Relaxed structures: YO2

In YO2, a fraction x of the Y atoms was replaced by Lu. Every composition used one cell of 12 atoms with 4 of these sites, and the atoms and the lattice relaxed.

Y3LuO8 (Cm), relaxed in PBEsol:
{"group": "Cm", "cell": {"a": 13.272, "b": 3.67, "c": 6.74, "beta": 114.23}, "sites": [["Lu", "2a", 0.387, 0.5, 0.0675], ["O", "2a", 0.0718, 0, 0.2187], ["O", "2a", 0.0723, 0.5, 0.7195], ["O", "2a", 0.2225, 0, 0.6328], ["O", "2a", 0.2263, 0.5, 0.1312], ["O", "2a", 0.2761, 0.5, 0.3695], ["O", "2a", 0.2793, 0, 0.8716], ["O", "2a", 0.425, 0, 0.2749], ["O", "2a", 0.4262, 0.5, 0.7828], ["Y", "2a", 0.1134, 0.5, 0.4313], ["Y", "2a", 0.1155, 0, 0.9321], ["Y", "2a", 0.3845, 0, 0.5682]]}

YLuO4 (C2/m), relaxed in PBEsol:
{"group": "C2/m", "cell": {"a": 13.24, "b": 3.634, "c": 6.741, "beta": 114.49}, "sites": [["Lu", "4i", 0.1379, 0, 0.3173], ["O", "4i", 0.0223, 0, 0.619], ["O", "4i", 0.0289, 0.5, 0.1198], ["O", "4i", 0.1764, 0.5, 0.5266], ["O", "4i", 0.1771, 0, 0.0339], ["Y", "4i", 0.1338, 0.5, 0.817]]}

YLu3O8 (Cm), relaxed in PBEsol:
{"group": "Cm", "cell": {"a": 13.203, "b": 3.596, "c": 6.751, "beta": 114.8}, "sites": [["Lu", "2a", 0.1131, 0.5, 0.4339], ["Lu", "2a", 0.1148, 0, 0.9349], ["Lu", "2a", 0.387, 0.5, 0.0658], ["O", "2a", 0.0743, 0, 0.22], ["O", "2a", 0.0749, 0.5, 0.7206], ["O", "2a", 0.2227, 0, 0.6298], ["O", "2a", 0.226, 0.5, 0.1287], ["O", "2a", 0.272, 0.5, 0.3673], ["O", "2a", 0.2749, 0, 0.8695], ["O", "2a", 0.4271, 0, 0.2776], ["O", "2a", 0.4283, 0.5, 0.7856], ["Y", "2a", 0.385, 0, 0.5662]]}
